MoPtSi (Cmmm)

This crystal was built from MoPtAl (Cmmm; itself made from TiAl2 by substitution) by replacing Al by Si.

Method
r2SCAN: meta-GGA DFT (our DFT code), gave the structure
HSE06: hybrid DFT (our DFT code), relaxed for itself
PBEsol: plane-wave DFT (our DFT code), relaxed for itself
HISS+SOC: hybrid DFT (our DFT code), relaxed for itself

Computing times, on virtual CPUs of a shared AMD EPYC server
Method | k-points | One run
r2SCAN (our DFT code) | 10×10×9 | 62 s on 1 CPU
r2SCAN (VASP) | 10×10×9 | not given
PBEsol (our DFT code) | 10×10×9 | 40 s on 1 CPU
OFR2 (VASP) | 10×10×9 | not given
r2SCAN (our DFT code, second run) | 10×10×9 | 39 s on 1 CPU
HISS+SOC (our DFT code) | 8×8×7 | 91 s on 16 CPUs
HSE06 (our DFT code) | 8×8×7 | 47 s on 4 CPUs
RPA@r2SCAN (VASP) | n/a | not given
PBEsol+DMFT (w2dynamics) | 10×10×10 | not given
One run is the wall time to compute the 6-atom cell from scratch, at fixed geometry with those k-points, plus any analysis of its bands, orbitals and charges, which differs between methods. The RPA's time for a cell covers about twenty starts of its program, on the primitive cell and several k-meshes, which count as one run. DMFT's k-points and times are for primitive cells, which can have fewer atoms, and one run covers its bands and all the iterations of its loop.

A machine-learned potential finds that this structure, once disturbed, distorts and gains at least 104 meV per atom. HSE06 tends to make a metal's bands too wide and its moments too large, so a GGA is often nearer to measurement. HISS+SOC tends to make a metal's bands too wide and its moments too large, so a GGA is often nearer to measurement. HISS is a doubly range-separated hybrid on PBE, with exact exchange only at middle range. The density of states is a broadened average over interpolated bands, and can be 20% or more from the value at the Fermi level itself.

Structure
The crystal is orthorhombic (Cmmm). Its primitive cell in extended XYZ format, in Å:
6
Lattice="2.0018 -5.7777 0 2.0018 5.7777 0 0 0 3.7952" pbc="T T T"
Si 2.002 -1.768 1.898
Si 2.002 1.768 1.898
Mo 2.002 -3.636 0
Mo 2.002 3.636 0
Pt 2.002 0 0
Pt 0 0 1.898

Properties
Property | Method and value
Formation energy (eV/atom) | r2SCAN gives −0.214, HSE06 gives −0.279, PBEsol gives −0.284
Volume per atom (Å³) | r2SCAN gives 14.63, HSE06 gives 14.48, PBEsol gives 14.43, HISS+SOC gives 14.31
Bulk modulus (GPa) | PBEsol gives 236
Density of states at E_F (states/eV per atom) | r2SCAN gives 0.56, HSE06 gives 0.33, PBEsol gives 0.59, HISS+SOC gives 0.28
Highest phonon at Γ (cm⁻¹) | HSE06 gives 334, PBEsol gives 325

It has no band gap in r2SCAN, and the states at the Fermi level are mainly Mo d and Pt d. It has none in HISS+SOC or HSE06 either. Dynamical mean-field theory (PBEsol+DMFT in w2dynamics; U = 3.2 eV and J = 0.53 eV on Mo d) describes the paramagnet at 600 K. Such results depend on U and J. The paramagnet is a Fermi liquid. It has a mass enhancement of 1.1 and no large unscreened d moment.

Stability
At 0 K, PBEsol finds it unstable, with imaginary vibration at the zone centre (down to 38i cm⁻¹). The RPA's numerical error is about 5 meV per atom in a crystal with a clear gap and 15 in one without, or at times three times that, so it doesn't resolve smaller differences. In RPA@r2SCAN (VASP), at the r2SCAN geometry, this crystal's formation energy from the elements is −0.194 eV/atom.